Relaxed structures: Ag

The outermost plane of Ag on both faces of a (001) film of Ag was replaced by Cu, Pt or Au. The film has 6 atoms in its cell. They relaxed, at the in-plane lattice that an earlier step gave it.

A (001) film of Ag, about 12 Å thick, relaxed in LDA:
6
Lattice="2.8292 0 0 0 2.8292 0 0 0 23.0072" pbc="T T F"
Ag 1.415 1.415 6.528
Ag 0 0 8.489
Ag 1.415 1.415 10.498
Ag 0 0 12.509
Ag 1.415 1.415 14.519
Ag 0 0 16.479

A (001) film of Ag, about 12 Å thick, relaxed in r2SCAN:
6
Lattice="2.8292 0 0 0 2.8292 0 0 0 23.0072" pbc="T T F"
Ag 1.415 1.415 6.234
Ag 0 0 8.313
Ag 1.415 1.415 10.438
Ag 0 0 12.569
Ag 1.415 1.415 14.694
Ag 0 0 16.774

A (001) film of Ag, about 12 Å thick, with Cu for the outermost Ag, relaxed in LDA:
6
Lattice="2.8292 0 0 0 2.8292 0 0 0 22.9509" pbc="T T F"
Cu 1.415 1.415 6.807
Ag 0 0 8.443
Ag 1.415 1.415 10.47
Ag 0 0 12.481
Ag 1.415 1.415 14.508
Cu 0 0 16.144

A (001) film of Ag, about 12 Å thick, with Cu for the outermost Ag, relaxed in r2SCAN:
6
Lattice="2.8292 0 0 0 2.8292 0 0 0 22.9509" pbc="T T F"
Cu 1.415 1.415 6.522
Ag 0 0 8.258
Ag 1.415 1.415 10.408
Ag 0 0 12.543
Ag 1.415 1.415 14.693
Cu 0 0 16.429

A (001) film of Ag, about 12 Å thick, with Pt for the outermost Ag, relaxed in LDA:
6
Lattice="2.8292 0 0 0 2.8292 0 0 0 22.9509" pbc="T T F"
Pt 1.415 1.415 6.568
Ag 0 0 8.483
Ag 1.415 1.415 10.478
Ag 0 0 12.473
Ag 1.415 1.415 14.468
Pt 0 0 16.383

A (001) film of Ag, about 12 Å thick, with Pt for the outermost Ag, relaxed in r2SCAN:
6
Lattice="2.8292 0 0 0 2.8292 0 0 0 22.9509" pbc="T T F"
Pt 1.415 1.415 6.294
Ag 0 0 8.298
Ag 1.415 1.415 10.417
Ag 0 0 12.534
Ag 1.415 1.415 14.653
Pt 0 0 16.657

A (001) film of Ag, about 12 Å thick, with Au for the outermost Ag, relaxed in LDA:
6
Lattice="2.8292 0 0 0 2.8292 0 0 0 22.9509" pbc="T T F"
Au 1.415 1.415 6.483
Ag 0 0 8.471
Ag 1.415 1.415 10.472
Ag 0 0 12.479
Ag 1.415 1.415 14.48
Au 0 0 16.468

A (001) film of Ag, about 12 Å thick, with Au for the outermost Ag, relaxed in r2SCAN:
6
Lattice="2.8292 0 0 0 2.8292 0 0 0 22.9509" pbc="T T F"
Au 1.415 1.415 6.195
Ag 0 0 8.294
Ag 1.415 1.415 10.411
Ag 0 0 12.54
Ag 1.415 1.415 14.657
Au 0 0 16.756
